Relaxed structures: PbSnSSe

Hydrostatic pressure was applied to PbSnSSe. The atoms and the lattice relaxed at each pressure.

PbSnSSe (P-6m2), unstable to distortion according to a learned potential, relaxed in r2SCAN+rVV10 (VASP):
{"group": "P-6m2", "cell": {"a": 3.857, "c": 22.083}, "sites": [["Pb", "2h", "1/3", "2/3", 0.3492], ["S", "2g", 0, 0, 0.4155], ["Se", "2h", "1/3", "2/3", 0.1702], ["Sn", "2g", 0, 0, 0.0998]]}

PbSnSSe (P-6m2), unstable to distortion according to a learned potential, relaxed in rev-vdW-DF2 (Quantum ESPRESSO):
{"group": "P-6m2", "cell": {"a": 3.896, "c": 21.731}, "sites": [["Pb", "2h", "1/3", "2/3", 0.3482], ["S", "2g", 0, 0, 0.4156], ["Se", "2h", "1/3", "2/3", 0.1709], ["Sn", "2g", 0, 0, 0.0986]]}

PbSnSSe (P-6m2), at 0.5 GPa, relaxed in r2SCAN+rVV10 (VASP):
{"group": "P-6m2", "cell": {"a": 3.835, "c": 21.572}, "sites": [["Pb", "2h", "1/3", "2/3", 0.3484], ["S", "2g", 0, 0, 0.4166], ["Se", "2h", "1/3", "2/3", 0.1709], ["Sn", "2g", 0, 0, 0.0984]]}

PbSnSSe (P-6m2), at 0.5 GPa, relaxed in rev-vdW-DF2 (Quantum ESPRESSO):
{"group": "P-6m2", "cell": {"a": 3.869, "c": 21.282}, "sites": [["Pb", "2h", "1/3", "2/3", 0.3473], ["S", "2g", 0, 0, 0.4166], ["Se", "2h", "1/3", "2/3", 0.1715], ["Sn", "2g", 0, 0, 0.0972]]}

PbSnSSe (P-6m2), at 1 GPa, relaxed in r2SCAN+rVV10 (VASP):
{"group": "P-6m2", "cell": {"a": 3.814, "c": 21.237}, "sites": [["Pb", "2h", "1/3", "2/3", 0.3478], ["S", "2g", 0, 0, 0.4173], ["Se", "2h", "1/3", "2/3", 0.1715], ["Sn", "2g", 0, 0, 0.0976]]}

PbSnSSe (P-6m2), at 1 GPa, relaxed in rev-vdW-DF2 (Quantum ESPRESSO):
{"group": "P-6m2", "cell": {"a": 3.846, "c": 20.915}, "sites": [["Pb", "2h", "1/3", "2/3", 0.3467], ["S", "2g", 0, 0, 0.4176], ["Se", "2h", "1/3", "2/3", 0.1718], ["Sn", "2g", 0, 0, 0.0959]]}

PbSnSSe (P-6m2), at 2 GPa, relaxed in r2SCAN+rVV10 (VASP):
{"group": "P-6m2", "cell": {"a": 3.776, "c": 20.777}, "sites": [["Pb", "2h", "1/3", "2/3", 0.3467], ["S", "2g", 0, 0, 0.4184], ["Se", "2h", "1/3", "2/3", 0.1721], ["Sn", "2g", 0, 0, 0.096]]}

PbSnSSe (P-6m2), at 2 GPa, relaxed in rev-vdW-DF2 (Quantum ESPRESSO):
{"group": "P-6m2", "cell": {"a": 3.811, "c": 20.338}, "sites": [["Pb", "2h", "1/3", "2/3", 0.3459], ["S", "2g", 0, 0, 0.4195], ["Se", "2h", "1/3", "2/3", 0.1729], ["Sn", "2g", 0, 0, 0.0941]]}
